Relaxed structures: Ni5Ge

In Ni5Ge, every Ni atom was replaced by Ru or Pt. Each began in the structure of Ni5Ge, and the atoms and the lattice relaxed within its symmetry.

Ru5Ge (Cmmm), held on the lattice of Ni5Ge, relaxed in PBEsol (Quantum ESPRESSO):
{"group": "Cmmm", "cell": {"a": 3.546, "b": 10.359, "c": 3.506}, "sites": [["Ge", "2c", 0, 0.5, 0.5], ["Ru", "2a", 0, 0, 0], ["Ru", "4i", 0, 0.3336, 0], ["Ru", "4j", 0, 0.1706, 0.5]]}
